Computed properties of LiLuSTe (P3m1)

The starting structure is a calculated one, made by putting other elements into a structure from the Materials Project or the Crystallography Open Database and relaxing it with the learned potential PET-OMat.

We optimised the atoms and lattice with plane-wave HSE06 in our DFT code, keeping the symmetry. For comparison we relaxed it with r2SCAN (our DFT code), LDA+SOC (our DFT code) and the machine-learned potential MACE-MPA-0.

Computing times, on virtual CPUs of a shared AMD EPYC server
Method | k-points | One run
HSE06 (our DFT code) | 9×9×4 | 1.7 min on 2 CPUs
r2SCAN (our DFT code) | 9×9×4 | 34 s on 1 CPU
LDA+SOC (our DFT code) | 9×9×4 | 41 s on 1 CPU
rSCAN (GPAW) | 9×9×4 | not given
mBEEF (VASP) | 9×9×4 | not given
HISS (our DFT code) | 6×6×3 | 59 s on 1 CPU
MACE-MPA-0 | n/a | under 1 s on 1 CPU
One run is the wall time to compute the 4-atom cell from scratch, at fixed geometry with those k-points, plus any analysis of its bands, orbitals and charges, which differs between methods. Semilocal runs correct the energies, forces and stresses of HISS (our DFT code) for a coarse k-mesh, and a single run's time leaves them out.

The formation energy's elemental references include the S8 molecule.

The crystal is trigonal (P3m1). Its primitive cell in JSON:
{"lattice_angstrom": [[4.1389, 0.0, 0.0], [-2.0694, 3.5844, 0.0], [0.0, 0.0, 6.9099]], "species": ["Li", "S", "Te", "Lu"], "fractional": [[0.0, 0.0, 0.0001], [0.0, 0.0, 0.6547], [0.6667, 0.3333, 0.2003], [0.3333, 0.6667, 0.4785]]}

Li has 1 S at 2.39 and 3 Te at 2.76 Å; Lu has 3 S at 2.68 and 3 Te at 3.07 Å.

Property | HSE06 | r2SCAN | LDA+SOC | MACE-MPA-0
Band gap (eV) | 2.49 | 2.06 | 1.09 | n/a
Formation energy (eV/atom) | −1.718 | −1.752 | −1.556 | −1.545
Volume per atom (Å³) | 25.63 | 25.56 | 23.84 | 26.10
Bulk modulus (GPa) | n/a | n/a | n/a | 40
Harmonic-mean electron mass (m_e) | n/a | n/a | 0.673 | n/a
Harmonic-mean hole mass (m_e) | n/a | 0.37 | 0.28 | n/a

In HSE06 the gap is indirect.

At 0 K, HSE06 finds no imaginary vibration at the zone centre.